Cubic InCu4Sn from first principles

This crystal was derived from AgCu4Sn (F-43m) by replacing Ag by In.

Our DFT code relaxed the cell in r2SCAN, with our DFT code's soft PAW datasets, plane waves to 500 eV, Gaussian smearing of 0.1 eV. A copy was also relaxed with PBEsol (our DFT code) and the machine-learned potential PET-MAD-S 1.6.

Computing times, on virtual CPUs of a shared AMD EPYC server
Method | k-points | One run
r2SCAN (our DFT code) | 9×9×9 | 39 s on 1 CPU
PBEsol (our DFT code) | 9×9×9 | 22 s on 1 CPU
MVS (VASP) | 9×9×9 | not given
TPSS (VASP) | 9×9×9 | not given
HSE06 (our DFT code) | 7×7×7 | 53 s on 4 CPUs
PET-MAD-S 1.6 | n/a | under 1 s on 1 CPU
One run is the wall time to compute the 6-atom cell from scratch, at fixed geometry with those k-points, plus any analysis of its bands, orbitals and charges, which differs between methods.

The plasma energy is the unscreened one, from the bands' slopes on the Fermi surface, which was sampled on a fine grid of its own, and not on the k-mesh. It is not the plasmon's energy, which is shifted by transitions between bands. Among metals that have been measured, Drude fits to optical data mostly come within 10% of such values for simple and noble metals. They are up to about 40% lower for transition metals and their compounds, and lower still for strongly correlated ones. The resistivity is only the part that phonons cause in a perfect, ordered crystal, by the Boltzmann equation with harmonic phonons and no thermal expansion. In tests, half of 74 compounds measured 1.1 to 2 times r2SCAN's value, or 1.2 to 2.1 times PBEsol's, in part from their defects. A quarter measured more, carbides often several times as much, and a few about a third less than was computed.

Cubic, F-43m (No. 216), with a = 7.116 Å
Cu 16e (0.125, 0.125, 0.625)
In 4a (0, 0, 0)
Sn 4c (1/4, 1/4, 1/4)

Property | r2SCAN | PBEsol | PET-MAD-S 1.6
Formation energy (eV/atom) | 0.037 | −0.004 | 0.053
Volume per atom (Å³) | 15.02 | 14.82 | 14.95
Resistivity from phonons at 300 K (mean over directions), in μΩ cm | 9.0 | 8.7 | n/a
Drude plasma energy (mean over directions), in eV | 6.31 | 6.21 | n/a

It has no band gap in r2SCAN. It has none in HSE06 either.

At 0 K, r2SCAN finds no imaginary vibration in a supercell of 162 atoms. In r2SCAN it is unstable against its elements.